Relaxed structures: ScIn2GaO6

In ScIn2GaO6, one Sc atom in 4 was replaced by Sr, Sn or Hf. All runs used one cell of 40 atoms, in which the atoms and the lattice relaxed.

ScIn2GaO6 (R3), relaxed in PBE (VASP):
{"group": "R3", "cell": {"a": 5.406, "c": 14.378}, "sites": [["Ga", "3a", 0, 0, 0.3539], ["In", "3a", 0, 0, 0.6438], ["In", "3a", 0, 0, 0.8582], ["O", "9b", 0.0255, 0.3424, 0.4155], ["O", "9b", 0.051, 0.6688, 0.9185], ["Sc", "3a", 0, 0, 0.1421]]}

Sr substituting for Sc in ScIn2GaO6 (R3), 1 in 4, spin-polarized, relaxed in PBE (VASP):
{"group": "R3", "cell": {"a": 10.905, "c": 14.469}, "sites": [["Ga", "3a", 0, 0, 0.6485], ["Ga", "9b", 0.1686, 0.8281, 0.9801], ["In", "3a", 0, 0, 0.1442], ["In", "3a", 0, 0, 0.3579], ["In", "9b", 0.0018, 0.5018, 0.3571], ["In", "9b", 0.0019, 0.5002, 0.1416], ["O", "9b", 0.0104, 0.8452, 0.5821], ["O", "9b", 0.0132, 0.346, 0.5813], ["O", "9b", 0.0258, 0.1879, 0.0776], ["O", "9b", 0.0269, 0.6909, 0.0843], ["O", "9b", 0.1287, 0.674, 0.5866], ["O", "9b", 0.1495, 0.0055, 0.7414], ["O", "9b", 0.1555, 0.1528, 0.2526], ["O", "9b", 0.1661, 0.4736, 0.081], ["Sc", "9b", 0.1656, 0.8322, 0.1914], ["Sr", "3a", 0, 0, 0.8775]]}

Sn substituting for Sc in ScIn2GaO6 (R3), 1 in 4, relaxed in PBE (VASP):
{"group": "R3", "cell": {"a": 10.878, "c": 14.408}, "sites": [["Ga", "3a", 0, 0, 0.6412], ["Ga", "9b", 0.1654, 0.3352, 0.9805], ["In", "3a", 0, 0, 0.1401], ["In", "3a", 0, 0, 0.3546], ["In", "9b", 0.0006, 0.5006, 0.3576], ["In", "9b", 0.005, 0.5028, 0.1413], ["O", "9b", 0.0119, 0.3391, 0.5857], ["O", "9b", 0.012, 0.8404, 0.5849], ["O", "9b", 0.0254, 0.1918, 0.0813], ["O", "9b", 0.026, 0.6919, 0.0809], ["O", "9b", 0.1434, 0.0038, 0.7494], ["O", "9b", 0.1581, 0.6706, 0.5838], ["O", "9b", 0.1627, 0.1537, 0.2505], ["O", "9b", 0.168, 0.475, 0.0817], ["Sc", "9b", 0.0021, 0.5012, 0.8581], ["Sn", "3a", 0, 0, 0.8566]]}

Hf substituting for Sc in ScIn2GaO6 (R3), 1 in 4, relaxed in PBE (VASP):
{"group": "R3", "cell": {"a": 10.874, "c": 14.422}, "sites": [["Ga", "3a", 0, 0, 0.6414], ["Ga", "9b", 0.1657, 0.3347, 0.9808], ["Hf", "3a", 0, 0, 0.8571], ["In", "3a", 0, 0, 0.1399], ["In", "3a", 0, 0, 0.3544], ["In", "9b", 0.0014, 0.5, 0.3569], ["In", "9b", 0.0054, 0.5028, 0.1398], ["O", "9b", 0.0009, 0.6421, 0.7476], ["O", "9b", 0.0123, 0.3394, 0.5856], ["O", "9b", 0.0125, 0.8402, 0.585], ["O", "9b", 0.025, 0.1921, 0.0817], ["O", "9b", 0.142, 0.0033, 0.7498], ["O", "9b", 0.1628, 0.6684, 0.5841], ["O", "9b", 0.1634, 0.1547, 0.2511], ["O", "9b", 0.1688, 0.4746, 0.0817], ["Sc", "9b", 0.0022, 0.501, 0.8582]]}
